In6Al2P3As5 (R3m)

The starting structure is that of InAs (F-43m), with 1/4 of the In replaced by Al and 3/8 of the As replaced by P in one ordered arrangement.

The geometry is from r2SCAN (VASP, 520 eV cutoff) under symmetry constraints. Single-point runs followed with the hybrid HSE06 (VASP). Values from PBEsol (VASP) follow a separate relaxation.

Computing times, on virtual CPUs of a shared AMD EPYC server
Method | k-points | One run
r2SCAN (VASP) | 8×8×8 | 6.7 min on 16 CPUs
PBEsol (VASP) | 8×8×8 | 3.6 min on 16 CPUs
TASK (VASP) | 8×8×8 | 25 min on 12 CPUs
HSE06 (VASP) | 4×4×4 | 44 min on 16 CPUs
One run is the wall time to compute the 16-atom cell from scratch, at fixed geometry with those k-points, plus any analysis of its bands, orbitals and charges, which differs between methods. Semilocal runs correct the energies, forces and stresses of HSE06 (VASP) for a coarse k-mesh, and a single run's time leaves them out.

The formation energy's elemental references include orthorhombic P. The HSE06 k-mesh is coarse, which can put its gap about 0.1 eV off.

Property | Method and value
Band gap (eV) | r2SCAN gives 0.69, HSE06 gives 1.00, PBEsol gives 0.19
Formation energy (eV/atom) | r2SCAN gives −0.429, PBEsol gives −0.246
Volume per atom (Å³) | r2SCAN gives 25.99, PBEsol gives 25.77
Harmonic-mean electron mass (m_e) | r2SCAN gives 0.062
Harmonic-mean hole mass (m_e) | r2SCAN gives 0.17

In r2SCAN the gap is direct; the valence edge is mainly As p. TASK in the program VASP disagrees on the band gap, giving 1.29 eV.

At 0 K, the machine-learned potential PET-OMat-S finds no imaginary vibration in a supercell of 64 atoms.

data_In6Al2P3As5
_symmetry_space_group_name_H-M 'R3m'
_symmetry_Int_Tables_number 160
_cell_length_a 4.185
_cell_length_b 4.185
_cell_length_c 82.238
_cell_angle_alpha 90
_cell_angle_beta 90
_cell_angle_gamma 120
loop_
_atom_site_label
_atom_site_fract_x
_atom_site_fract_y
_atom_site_fract_z
Al1 0 0 0.658
Al2 0 0 0.1547
P1 0 0 0.9992
P2 0 0 0.126
P3 0 0 0.3743
As1 0 0 0.6282
As2 0 0 0.2512
As3 0 0 0.8742
As4 0 0 0.497
As5 0 0 0.7503
In1 0 0 0.2832
In2 0 0 0.9062
In3 0 0 0.5292
In4 0 0 0.7823
In5 0 0 0.4053
In6 0 0 0.0306